Relaxed structures: Sn2GeSi

One point defect at a time was put into Sn2GeSi: Ge vacancy (next to 4 Si); Si-on-Sn antisite (next to 3 Ge and 1 Si); Sn vacancy (next to 1 Ge and 3 Sn). The perfect cell has 32 atoms. Its lattice was held, and the atoms relaxed.

Sn2GeSi (P3m1), relaxed in r2SCAN (our DFT code):
{"group": "P3m1", "cell": {"a": 4.277, "c": 14.149}, "sites": [["Ge", "1b", "1/3", "2/3", 0.3555], ["Ge", "1c", "2/3", "1/3", 0.6533], ["Si", "1a", 0, 0, 0.6038], ["Si", "1c", "2/3", "1/3", 0.826], ["Sn", "1a", 0, 0, 0.0858], ["Sn", "1a", 0, 0, 0.4198], ["Sn", "1a", 0, 0, 0.8868], ["Sn", "1b", "1/3", "2/3", 0.1688]]}

Sn2GeSi (P3m1), relaxed in PBEsol (our DFT code):
{"group": "P3m1", "cell": {"a": 4.258, "c": 14.112}, "sites": [["Ge", "1b", "1/3", "2/3", 0.6437], ["Ge", "1c", "2/3", "1/3", 0.3474], ["Si", "1a", 0, 0, 0.3948], ["Si", "1c", "2/3", "1/3", 0.1747], ["Sn", "1a", 0, 0, 0.1146], ["Sn", "1a", 0, 0, 0.5786], ["Sn", "1a", 0, 0, 0.9159], ["Sn", "1b", "1/3", "2/3", 0.8301]]}

Sn2GeSi (P3m1), relaxed in rev-vdW-DF2 (CP2K):
{"group": "P3m1", "cell": {"a": 4.34, "c": 14.364}, "sites": [["Ge", "1b", "1/3", "2/3", 0.3563], ["Ge", "1c", "2/3", "1/3", 0.6531], ["Si", "1a", 0, 0, 0.6044], ["Si", "1c", "2/3", "1/3", 0.8255], ["Sn", "1a", 0, 0, 0.085], ["Sn", "1a", 0, 0, 0.4215], ["Sn", "1a", 0, 0, 0.8854], ["Sn", "1b", "1/3", "2/3", 0.1688]]}

A neutral Ge vacancy (next to 4 Si) in Sn2GeSi (P3m1), 32-atom cell, relaxed in r2SCAN (our DFT code):
{"group": "P3m1", "cell": {"a": 8.554, "c": 14.149}, "sites": [["Ge", "1b", "1/3", "2/3", 0.364], ["Ge", "3d", 0.3324, 0.1662, 0.362], ["Ge", "3d", 0.5015, 0.0031, 0.6629], ["Si", "1a", 0, 0, 0.6602], ["Si", "1c", "2/3", "1/3", 0.6106], ["Si", "3d", 0.0041, 0.502, 0.8358], ["Si", "3d", 0.1636, 0.3273, 0.6148], ["Sn", "1b", "1/3", "2/3", 0.1754], ["Sn", "1c", "2/3", "1/3", 0.0919], ["Sn", "1c", "2/3", "1/3", 0.4262], ["Sn", "1c", "2/3", "1/3", 0.8908], ["Sn", "3d", 0.1495, 0.2991, 0.8804], ["Sn", "3d", 0.1657, 0.3313, 0.4291], ["Sn", "3d", 0.1672, 0.3344, 0.0828], ["Sn", "3d", 0.3277, 0.1638, 0.1752]]}

A neutral Ge vacancy (next to 4 Si) in Sn2GeSi (P3m1), 32-atom cell, relaxed in PBEsol (our DFT code):
{"group": "P3m1", "cell": {"a": 8.517, "c": 14.112}, "sites": [["Ge", "1b", "1/3", "2/3", 0.3646], ["Ge", "3d", 0.3322, 0.1661, 0.3622], ["Ge", "3d", 0.5016, 0.0032, 0.6644], ["Si", "1a", 0, 0, 0.6642], ["Si", "1c", "2/3", "1/3", 0.6117], ["Si", "3d", 0.007, 0.5035, 0.838], ["Si", "3d", 0.1638, 0.3275, 0.6168], ["Sn", "1b", "1/3", "2/3", 0.1749], ["Sn", "1c", "2/3", "1/3", 0.091], ["Sn", "1c", "2/3", "1/3", 0.4271], ["Sn", "1c", "2/3", "1/3", 0.8894], ["Sn", "3d", 0.1425, 0.285, 0.8757], ["Sn", "3d", 0.1654, 0.3309, 0.4307], ["Sn", "3d", 0.1674, 0.3349, 0.0787], ["Sn", "3d", 0.3251, 0.1626, 0.1751]]}

A neutral Ge vacancy (next to 4 Si) in Sn2GeSi (P3m1), 32-atom cell, relaxed in rev-vdW-DF2 (CP2K):
{"group": "P3m1", "cell": {"a": 8.68, "c": 14.364}, "sites": [["Ge", "1b", "1/3", "2/3", 0.3657], ["Ge", "3d", 0.3325, 0.1662, 0.3624], ["Ge", "3d", 0.502, 0.004, 0.6642], ["Si", "1a", 0, 0, 0.6606], ["Si", "1c", "2/3", "1/3", 0.6108], ["Si", "3d", 0.0053, 0.5027, 0.8368], ["Si", "3d", 0.1628, 0.3255, 0.6157], ["Sn", "1b", "1/3", "2/3", 0.1753], ["Sn", "1c", "2/3", "1/3", 0.0914], ["Sn", "1c", "2/3", "1/3", 0.4275], ["Sn", "1c", "2/3", "1/3", 0.8891], ["Sn", "3d", 0.146, 0.2919, 0.8772], ["Sn", "3d", 0.1652, 0.3305, 0.4306], ["Sn", "3d", 0.1675, 0.3351, 0.081], ["Sn", "3d", 0.3264, 0.1632, 0.1747]]}

A neutral Si-on-Sn antisite (next to 3 Ge and 1 Si) in Sn2GeSi (P3m1), 32-atom cell, relaxed in r2SCAN (our DFT code):
{"group": "P3m1", "cell": {"a": 8.554, "c": 14.149}, "sites": [["Ge", "1b", "1/3", "2/3", 0.6529], ["Ge", "1c", "2/3", "1/3", 0.3551], ["Ge", "3d", 0.1571, 0.3142, 0.3609], ["Ge", "3d", 0.3322, 0.1661, 0.6504], ["Si", "1a", 0, 0, 0.4212], ["Si", "1a", 0, 0, 0.5923], ["Si", "1b", "1/3", "2/3", 0.8258], ["Si", "3d", 0.3329, 0.1664, 0.8242], ["Si", "3d", 0.5003, 0.0005, 0.6029], ["Sn", "1a", 0, 0, 0.0833], ["Sn", "1a", 0, 0, 0.8848], ["Sn", "1c", "2/3", "1/3", 0.1684], ["Sn", "3d", 0.0002, 0.5001, 0.8872], ["Sn", "3d", 0.0028, 0.5014, 0.0882], ["Sn", "3d", 0.164, 0.3281, 0.1722], ["Sn", "3d", 0.5002, 0.0004, 0.4193]]}

A neutral Si-on-Sn antisite (next to 3 Ge and 1 Si) in Sn2GeSi (P3m1), 32-atom cell, relaxed in PBEsol (our DFT code):
{"group": "P3m1", "cell": {"a": 8.517, "c": 14.112}, "sites": [["Ge", "1b", "1/3", "2/3", 0.652], ["Ge", "1c", "2/3", "1/3", 0.3554], ["Ge", "3d", 0.1569, 0.3138, 0.3623], ["Ge", "3d", 0.3318, 0.1659, 0.6496], ["Si", "1a", 0, 0, 0.4227], ["Si", "1a", 0, 0, 0.5932], ["Si", "1b", "1/3", "2/3", 0.825], ["Si", "3d", 0.333, 0.1665, 0.8234], ["Si", "3d", 0.5003, 0.0006, 0.604], ["Sn", "1a", 0, 0, 0.0814], ["Sn", "1a", 0, 0, 0.8833], ["Sn", "1c", "2/3", "1/3", 0.1688], ["Sn", "3d", 0.0003, 0.5002, 0.8859], ["Sn", "3d", 0.0037, 0.5019, 0.0866], ["Sn", "3d", 0.1636, 0.3273, 0.1737], ["Sn", "3d", 0.5002, 0.0004, 0.4206]]}

A neutral Si-on-Sn antisite (next to 3 Ge and 1 Si) in Sn2GeSi (P3m1), 32-atom cell, relaxed in rev-vdW-DF2 (CP2K):
{"group": "P3m1", "cell": {"a": 8.68, "c": 14.364}, "sites": [["Ge", "1b", "1/3", "2/3", 0.6525], ["Ge", "1c", "2/3", "1/3", 0.3558], ["Ge", "3d", 0.1564, 0.3128, 0.3626], ["Ge", "3d", 0.3321, 0.166, 0.6499], ["Si", "1a", 0, 0, 0.4236], ["Si", "1a", 0, 0, 0.5921], ["Si", "1b", "1/3", "2/3", 0.8251], ["Si", "3d", 0.3328, 0.1664, 0.8234], ["Si", "3d", 0.5004, 0.0008, 0.6032], ["Sn", "1a", 0, 0, 0.0821], ["Sn", "1a", 0, 0, 0.8831], ["Sn", "1c", "2/3", "1/3", 0.1682], ["Sn", "3d", 0.0003, 0.5002, 0.8857], ["Sn", "3d", 0.0032, 0.5016, 0.0875], ["Sn", "3d", 0.1636, 0.3272, 0.1727], ["Sn", "3d", 0.5003, 0.0006, 0.4209]]}

A neutral Sn vacancy (next to 1 Ge and 3 Sn) in Sn2GeSi (P3m1), 32-atom cell, relaxed in r2SCAN (our DFT code):
{"group": "P3m1", "cell": {"a": 8.554, "c": 14.149}, "sites": [["Ge", "1a", 0, 0, 0.3239], ["Ge", "1c", "2/3", "1/3", 0.6555], ["Ge", "3d", 0.1661, 0.3322, 0.6529], ["Ge", "3d", 0.5028, 0.0057, 0.3549], ["Si", "1b", "1/3", "2/3", 0.6013], ["Si", "1c", "2/3", "1/3", 0.8325], ["Si", "3d", 0.1653, 0.3306, 0.8263], ["Si", "3d", 0.3328, 0.1664, 0.6024], ["Sn", "1b", "1/3", "2/3", 0.0868], ["Sn", "1b", "1/3", "2/3", 0.4152], ["Sn", "1b", "1/3", "2/3", 0.8862], ["Sn", "3d", 0.2565, 0.1282, 0.0957], ["Sn", "3d", 0.3167, 0.1583, 0.4165], ["Sn", "3d", 0.331, 0.1655, 0.8935], ["Sn", "3d", 0.5078, 0.0155, 0.1672]]}

A neutral Sn vacancy (next to 1 Ge and 3 Sn) in Sn2GeSi (P3m1), 32-atom cell, relaxed in PBEsol (our DFT code):
{"group": "P3m1", "cell": {"a": 8.517, "c": 14.112}, "sites": [["Ge", "1a", 0, 0, 0.3159], ["Ge", "1c", "2/3", "1/3", 0.6542], ["Ge", "3d", 0.1661, 0.3323, 0.6527], ["Ge", "3d", 0.5037, 0.0073, 0.3551], ["Si", "1b", "1/3", "2/3", 0.6016], ["Si", "1c", "2/3", "1/3", 0.832], ["Si", "3d", 0.1649, 0.3298, 0.8268], ["Si", "3d", 0.332, 0.166, 0.6026], ["Sn", "1b", "1/3", "2/3", 0.0873], ["Sn", "1b", "1/3", "2/3", 0.4148], ["Sn", "1b", "1/3", "2/3", 0.8864], ["Sn", "3d", 0.2511, 0.1255, 0.0971], ["Sn", "3d", 0.3124, 0.1562, 0.4164], ["Sn", "3d", 0.3317, 0.1658, 0.8948], ["Sn", "3d", 0.5103, 0.0207, 0.1671]]}

A neutral Sn vacancy (next to 1 Ge and 3 Sn) in Sn2GeSi (P3m1), 32-atom cell, relaxed in rev-vdW-DF2 (CP2K):
{"group": "P3m1", "cell": {"a": 8.68, "c": 14.364}, "sites": [["Ge", "1a", 0, 0, 0.3175], ["Ge", "1c", "2/3", "1/3", 0.6544], ["Ge", "3d", 0.1662, 0.3324, 0.6533], ["Ge", "3d", 0.5038, 0.0076, 0.3562], ["Si", "1b", "1/3", "2/3", 0.6013], ["Si", "1c", "2/3", "1/3", 0.8309], ["Si", "3d", 0.1651, 0.3302, 0.8264], ["Si", "3d", 0.332, 0.166, 0.6028], ["Sn", "1b", "1/3", "2/3", 0.087], ["Sn", "1b", "1/3", "2/3", 0.4159], ["Sn", "1b", "1/3", "2/3", 0.8855], ["Sn", "3d", 0.2561, 0.128, 0.0954], ["Sn", "3d", 0.3128, 0.1564, 0.4179], ["Sn", "3d", 0.332, 0.166, 0.8927], ["Sn", "3d", 0.5095, 0.019, 0.1678]]}
